Relaxed structures: Co4Ga3Al

Films of Co4Ga3Al with (110) faces were cut to different thicknesses. Each has the bulk's composition, and bare surfaces. The in-plane lattice was held at the bulk's, and all atoms relaxed.

Co4Ga3Al (P4/mmm), relaxed in r2SCAN:
{"group": "P4/mmm", "cell": {"a": 2.84, "c": 11.344}, "sites": [["Al", "1d", 0.5, 0.5, 0.5], ["Co", "2g", 0, 0, 0.1254], ["Co", "2g", 0, 0, 0.3755], ["Ga", "1c", 0.5, 0.5, 0], ["Ga", "2h", 0.5, 0.5, 0.2513]]}

The (110) surface of Co4Ga3Al (P4/mmm), 4.0 Å film, spin-polarized, relaxed in PBEsol:
16
Lattice="11.3189 0 0 0 4.014 0 0 0 15.0067" pbc="T T F"
Ga 0 0 6.233
Ga 2.826 0 6.242
Ga 8.493 0 6.242
Al 5.659 0 6.378
Co 1.402 2.007 6.709
Co 4.191 2.007 6.675
Co 7.128 2.007 6.675
Co 9.916 2.007 6.709
Co 1.402 0 8.298
Co 4.191 0 8.332
Co 7.128 0 8.332
Co 9.916 0 8.298
Al 5.659 2.007 8.628
Ga 0 2.007 8.774
Ga 2.826 2.007 8.765
Ga 8.493 2.007 8.765

The (110) surface of Co4Ga3Al (P4/mmm), 4.0 Å film, spin-polarized, relaxed in r2SCAN (doubtful):
16
Lattice="11.3433 0 0 0 4.0167 0 0 0 15.0067" pbc="T T F"
Ga 0 0 6.056
Ga 2.686 0 6.204
Ga 8.657 0 6.204
Al 5.672 0 6.502
Co 4.087 2.008 6.611
Co 7.256 2.008 6.611
Co 1.302 2.008 6.654
Co 10.041 2.008 6.654
Co 1.302 0 8.353
Co 4.087 0 8.396
Co 7.256 0 8.396
Co 10.041 0 8.353
Al 5.672 2.008 8.504
Ga 2.686 2.008 8.802
Ga 8.657 2.008 8.802
Ga 0 2.008 8.95

The (110) surface of Co4Ga3Al (P4/mmm), 6.0 Å film, relaxed in PBEsol:
24
Lattice="11.3189 0 0 0 4.014 0 0 0 17.0133" pbc="T T F"
Ga 0 0 6.348
Ga 2.827 0 6.337
Ga 8.492 0 6.337
Al 5.659 0 6.464
Co 1.413 2.007 6.599
Co 4.219 2.007 6.596
Co 7.1 2.007 6.596
Co 9.906 2.007 6.599
Co 1.422 0 8.507
Co 4.232 0 8.507
Co 7.087 0 8.507
Co 9.897 0 8.507
Ga 0 2.007 8.507
Ga 2.83 2.007 8.507
Al 5.659 2.007 8.507
Ga 8.489 2.007 8.507
Co 1.413 2.007 10.414
Co 4.219 2.007 10.417
Co 7.1 2.007 10.417
Co 9.906 2.007 10.414
Al 5.659 0 10.549
Ga 0 0 10.665
Ga 2.827 0 10.677
Ga 8.492 0 10.677

The (110) surface of Co4Ga3Al (P4/mmm), 6.0 Å film, relaxed in r2SCAN:
24
Lattice="11.3433 0 0 0 4.0167 0 0 0 17.0133" pbc="T T F"
Ga 0 0 6.343
Ga 2.833 0 6.333
Ga 8.51 0 6.333
Al 5.672 0 6.471
Co 1.414 2.008 6.598
Co 4.232 2.008 6.594
Co 7.111 2.008 6.594
Co 9.929 2.008 6.598
Co 1.426 0 8.507
Co 4.246 0 8.507
Co 7.097 0 8.507
Co 9.917 0 8.507
Ga 0 2.008 8.507
Ga 2.836 2.008 8.507
Al 5.672 2.008 8.507
Ga 8.507 2.008 8.507
Co 1.414 2.008 10.415
Co 4.232 2.008 10.419
Co 7.111 2.008 10.419
Co 9.929 2.008 10.415
Al 5.672 0 10.542
Ga 0 0 10.671
Ga 2.833 0 10.68
Ga 8.51 0 10.68

The (110) surface of Co4Ga3Al (P4/mmm), 8.0 Å film, relaxed in PBEsol:
32
Lattice="11.3189 0 0 0 4.014 0 0 0 19.02" pbc="T T F"
Ga 0 0 6.315
Ga 2.825 0 6.308
Ga 8.494 0 6.308
Al 5.659 0 6.44
Co 1.414 2.007 6.609
Co 4.214 2.007 6.604
Co 7.105 2.007 6.604
Co 9.905 2.007 6.609
Co 1.418 0 8.51
Co 4.241 0 8.514
Co 7.078 0 8.514
Co 9.9 0 8.51
Ga 0 2.007 8.522
Ga 2.833 2.007 8.522
Al 5.659 2.007 8.515
Ga 8.486 2.007 8.522
Ga 0 0 10.498
Ga 2.833 0 10.498
Al 5.659 0 10.505
Ga 8.486 0 10.498
Co 1.418 2.007 10.51
Co 4.241 2.007 10.506
Co 7.078 2.007 10.506
Co 9.9 2.007 10.51
Co 1.414 0 12.411
Co 4.214 0 12.416
Co 7.105 0 12.416
Co 9.905 0 12.411
Al 5.659 2.007 12.58
Ga 0 2.007 12.705
Ga 2.825 2.007 12.712
Ga 8.494 2.007 12.712

The (110) surface of Co4Ga3Al (P4/mmm), 8.0 Å film, relaxed in r2SCAN:
32
Lattice="11.3433 0 0 0 4.0167 0 0 0 19.02" pbc="T T F"
Ga 0 0 6.312
Ga 2.83 0 6.305
Ga 8.513 0 6.305
Al 5.672 0 6.457
Co 1.415 2.008 6.6
Co 4.227 2.008 6.593
Co 7.116 2.008 6.593
Co 9.928 2.008 6.6
Co 1.423 0 8.52
Co 4.256 0 8.523
Co 7.088 0 8.523
Co 9.92 0 8.52
Ga 0 2.008 8.512
Ga 2.841 2.008 8.509
Al 5.672 2.008 8.504
Ga 8.503 2.008 8.509
Ga 0 0 10.508
Ga 2.841 0 10.511
Al 5.672 0 10.516
Ga 8.503 0 10.511
Co 1.423 2.008 10.5
Co 4.256 2.008 10.497
Co 7.088 2.008 10.497
Co 9.92 2.008 10.5
Co 1.415 0 12.42
Co 4.227 0 12.427
Co 7.116 0 12.427
Co 9.928 0 12.42
Al 5.672 2.008 12.563
Ga 0 2.008 12.708
Ga 2.83 2.008 12.715
Ga 8.513 2.008 12.715

The (110) surface of Co4Ga3Al (P4/mmm), 10.0 Å film, relaxed in PBEsol:
40
Lattice="11.3189 0 0 0 4.014 0 0 0 21.0267" pbc="T T F"
Ga 0 0 6.309
Ga 2.824 0 6.301
Ga 8.495 0 6.301
Al 5.659 0 6.437
Co 1.412 2.007 6.607
Co 4.216 2.007 6.601
Co 7.103 2.007 6.601
Co 9.907 2.007 6.607
Co 1.42 0 8.528
Co 4.242 0 8.525
Co 7.077 0 8.525
Co 9.899 0 8.528
Ga 0 2.007 8.507
Ga 2.836 2.007 8.51
Al 5.659 2.007 8.502
Ga 8.483 2.007 8.51
Ga 0 0 10.513
Ga 2.84 0 10.513
Al 5.659 0 10.513
Ga 8.479 0 10.513
Co 1.417 2.007 10.513
Co 4.247 2.007 10.513
Co 7.072 2.007 10.513
Co 9.902 2.007 10.513
Co 1.42 0 12.499
Co 4.242 0 12.502
Co 7.077 0 12.502
Co 9.899 0 12.499
Ga 0 2.007 12.519
Ga 2.836 2.007 12.517
Al 5.659 2.007 12.525
Ga 8.483 2.007 12.517
Co 1.412 2.007 14.42
Co 4.216 2.007 14.426
Co 7.103 2.007 14.426
Co 9.907 2.007 14.42
Al 5.659 0 14.589
Ga 0 0 14.718
Ga 2.824 0 14.725
Ga 8.495 0 14.725

The (110) surface of Co4Ga3Al (P4/mmm), 10.0 Å film, relaxed in r2SCAN:
40
Lattice="11.3433 0 0 0 4.0167 0 0 0 21.0267" pbc="T T F"
Ga 0 0 6.3
Ga 2.828 0 6.291
Ga 8.515 0 6.291
Al 5.672 0 6.45
Co 1.415 2.008 6.601
Co 4.225 2.008 6.593
Co 7.118 2.008 6.593
Co 9.929 2.008 6.601
Co 1.424 0 8.53
Co 4.255 0 8.527
Co 7.089 0 8.527
Co 9.919 0 8.53
Ga 0 2.008 8.501
Ga 2.843 2.008 8.503
Al 5.672 2.008 8.494
Ga 8.5 2.008 8.503
Ga 0 0 10.513
Ga 2.848 0 10.513
Al 5.672 0 10.513
Ga 8.496 0 10.513
Co 1.422 2.008 10.513
Co 4.262 2.008 10.513
Co 7.082 2.008 10.513
Co 9.922 2.008 10.513
Co 1.424 0 12.497
Co 4.255 0 12.5
Co 7.089 0 12.5
Co 9.919 0 12.497
Ga 0 2.008 12.526
Ga 2.843 2.008 12.524
Al 5.672 2.008 12.532
Ga 8.5 2.008 12.524
Co 1.415 2.008 14.426
Co 4.225 2.008 14.433
Co 7.118 2.008 14.433
Co 9.929 2.008 14.426
Al 5.672 0 14.577
Ga 0 0 14.727
Ga 2.828 0 14.736
Ga 8.515 0 14.736
